Relaxed structures: SrCa2NSb

In SrCa2NSb, every Sb atom was replaced by P or As. Each began in the structure of SrCa2NSb, and the atoms and the lattice relaxed within its symmetry.

SrCa2NSb (P4/mmm), relaxed in r2SCAN (VASP):
{"group": "P4/mmm", "cell": {"a": 4.896, "c": 5.152}, "sites": [["Ca", "2e", 0, 0.5, 0.5], ["N", "1b", 0, 0, 0.5], ["Sb", "1c", 0.5, 0.5, 0], ["Sr", "1a", 0, 0, 0]]}

SrCa2NSb (P4/mmm), relaxed in GAM (VASP):
{"group": "P4/mmm", "cell": {"a": 4.962, "c": 5.251}, "sites": [["Ca", "2e", 0, 0.5, 0.5], ["N", "1b", 0, 0, 0.5], ["Sb", "1c", 0.5, 0.5, 0], ["Sr", "1a", 0, 0, 0]]}

SrCa2NSb (P4/mmm), relaxed in WC (GPAW):
{"group": "P4/mmm", "cell": {"a": 4.847, "c": 5.106}, "sites": [["Ca", "2e", 0, 0.5, 0.5], ["N", "1b", 0, 0, 0.5], ["Sb", "1c", 0.5, 0.5, 0], ["Sr", "1a", 0, 0, 0]]}

SrCa2NP (P4/mmm), unstable to distortion according to a learned potential, relaxed in GAM (VASP):
{"group": "P4/mmm", "cell": {"a": 4.776, "c": 5.126}, "sites": [["Ca", "2e", 0, 0.5, 0.5], ["N", "1b", 0, 0, 0.5], ["P", "1c", 0.5, 0.5, 0], ["Sr", "1a", 0, 0, 0]]}

SrCa2NP (P4/mmm), unstable to distortion according to a learned potential, relaxed in WC (GPAW):
{"group": "P4/mmm", "cell": {"a": 4.698, "c": 5.001}, "sites": [["Ca", "2e", 0, 0.5, 0.5], ["N", "1b", 0, 0, 0.5], ["P", "1c", 0.5, 0.5, 0], ["Sr", "1a", 0, 0, 0]]}

SrCa2NAs (P4/mmm), unstable to distortion according to a learned potential, relaxed in r2SCAN (VASP):
{"group": "P4/mmm", "cell": {"a": 4.779, "c": 5.07}, "sites": [["As", "1c", 0.5, 0.5, 0], ["Ca", "2e", 0, 0.5, 0.5], ["N", "1b", 0, 0, 0.5], ["Sr", "1a", 0, 0, 0]]}

SrCa2NAs (P4/mmm), unstable to distortion according to a learned potential, relaxed in GAM (VASP):
{"group": "P4/mmm", "cell": {"a": 4.849, "c": 5.186}, "sites": [["As", "1c", 0.5, 0.5, 0], ["Ca", "2e", 0, 0.5, 0.5], ["N", "1b", 0, 0, 0.5], ["Sr", "1a", 0, 0, 0]]}

SrCa2NAs (P4/mmm), unstable to distortion according to a learned potential, relaxed in WC (GPAW):
{"group": "P4/mmm", "cell": {"a": 4.74, "c": 5.034}, "sites": [["As", "1c", 0.5, 0.5, 0], ["Ca", "2e", 0, 0.5, 0.5], ["N", "1b", 0, 0, 0.5], ["Sr", "1a", 0, 0, 0]]}

SrCa2NAs (P4/mmm), held on the lattice of SrCa2NSb, relaxed in r2SCAN (VASP):
{"group": "P4/mmm", "cell": {"a": 4.896, "c": 5.152}, "sites": [["As", "1c", 0.5, 0.5, 0], ["Ca", "2e", 0, 0.5, 0.5], ["N", "1b", 0, 0, 0.5], ["Sr", "1a", 0, 0, 0]]}

SrCa2NAs (P4/mmm), held on the lattice of SrCa2NSb, relaxed in GAM (VASP):
{"group": "P4/mmm", "cell": {"a": 4.962, "c": 5.251}, "sites": [["As", "1c", 0.5, 0.5, 0], ["Ca", "2e", 0, 0.5, 0.5], ["N", "1b", 0, 0, 0.5], ["Sr", "1a", 0, 0, 0]]}

SrCa2NAs (P4/mmm), held on the lattice of SrCa2NSb, relaxed in WC (GPAW):
{"group": "P4/mmm", "cell": {"a": 4.847, "c": 5.106}, "sites": [["As", "1c", 0.5, 0.5, 0], ["Ca", "2e", 0, 0.5, 0.5], ["N", "1b", 0, 0, 0.5], ["Sr", "1a", 0, 0, 0]]}
